Computed properties of ZrTi5Ge3 (Amm2)

This crystal was modelled from Zr2Ge (P-62m) by replacing 83.3% of the Zr by Ti in an ordered pattern.

Method
Structure relaxed by r2SCAN in the program VASP. Also run on that structure: OFR2 (VASP). Relaxed separately: PBEsol (Quantum ESPRESSO) and the machine-learned potential SevenNet-l3i5.

Computing times, on virtual CPUs of a shared Intel Xeon server
Method | k-points | One run
r2SCAN (VASP) | 5×5×8 | not given
r2SCAN (GPAW) | 5×5×8 | 2.2 min on 8 CPUs
PBEsol (Quantum ESPRESSO) | 5×5×8 | not given
OFR2 (VASP) | 5×5×8 | not given
SevenNet-l3i5 | n/a | under 1 s on 1 CPU
One run is the wall time to compute the 9-atom cell from scratch, at fixed geometry with those k-points, plus any analysis of its bands, orbitals and charges, which differs between methods.

OFR2 is an orbital-free form of r2SCAN, made for metals, which takes the density's Laplacian in place of the kinetic energy density. The density of states is a broadened average over interpolated bands, and can be 20% or more from the value at the Fermi level itself.

Structure
The crystal is orthorhombic, Amm2 (No. 38), with a = 3.559 Å, b = 12.159 Å, c = 7.107 Å. Its sites are Ge 2a (0, 0, 0.985), 4e (1/2, 0.3298, 0.006); Ti 4d (0, 0.2033, 0.203), 2a (0, 0, 0.602), 4e (1/2, 0.3692, 0.368); Zr 2b (1/2, 0, 0.259).

Properties
Property | Method and value
Formation energy (eV/atom) | r2SCAN gives −0.632, PBEsol gives −0.638, SevenNet-l3i5 gives −0.590
Volume per atom (Å³) | r2SCAN gives 17.09, PBEsol gives 16.64, SevenNet-l3i5 gives 17.22
Bulk modulus (GPa) | SevenNet-l3i5 gives 122
Density of states within 0.4 eV of E_F (states/eV per atom) | r2SCAN gives 0.66, PBEsol gives 0.75, OFR2 gives 0.72

It has no band gap in r2SCAN, and the states at the Fermi level are mainly Ti d.

Stability
At 0 K, SevenNet-l3i5 finds it unstable, with imaginary vibration in a supercell of 36 atoms (down to 47i cm⁻¹). Its r2SCAN energy of mixing from Zr2Ge and Ti2Ge in the P-62m structure is +67 meV/atom.